Relaxed structures: BaCd2As2

In BaCd2As2, every As atom was replaced by P or Sb. Each began in the structure of BaCd2As2, and the atoms and the lattice relaxed within its symmetry.

BaCd2As2 (P-3m1), relaxed in vdW-DF (SIESTA):
{"group": "P-3m1", "cell": {"a": 4.698, "c": 7.874}, "sites": [["As", "2d", "1/3", "2/3", 0.2591], ["Ba", "1a", 0, 0, 0], ["Cd", "2d", "1/3", "2/3", 0.6288]]}

BaCd2Sb2 (P-3m1), relaxed in r2SCAN (our DFT code):
{"group": "P-3m1", "cell": {"a": 4.819, "c": 8.15}, "sites": [["Ba", "1a", 0, 0, 0], ["Cd", "2d", "1/3", "2/3", 0.6314], ["Sb", "2d", "1/3", "2/3", 0.2644]]}

BaCd2Sb2 (P-3m1), relaxed in vdW-DF (SIESTA):
{"group": "P-3m1", "cell": {"a": 4.98, "c": 8.254}, "sites": [["Ba", "1a", 0, 0, 0], ["Cd", "2d", "1/3", "2/3", 0.6317], ["Sb", "2d", "1/3", "2/3", 0.2589]]}

BaCd2Sb2 (P-3m1), held on the lattice of BaCd2As2, relaxed in r2SCAN (our DFT code):
{"group": "P-3m1", "cell": {"a": 4.547, "c": 7.737}, "sites": [["Ba", "1a", 0, 0, 0], ["Cd", "2d", "1/3", "2/3", 0.6282], ["Sb", "2d", "1/3", "2/3", 0.2564]]}

BaCd2Sb2 (P-3m1), held on the lattice of BaCd2As2, relaxed in PBEsol (our DFT code):
{"group": "P-3m1", "cell": {"a": 4.497, "c": 7.601}, "sites": [["Ba", "1a", 0, 0, 0], ["Cd", "2d", "1/3", "2/3", 0.6284], ["Sb", "2d", "1/3", "2/3", 0.2532]]}
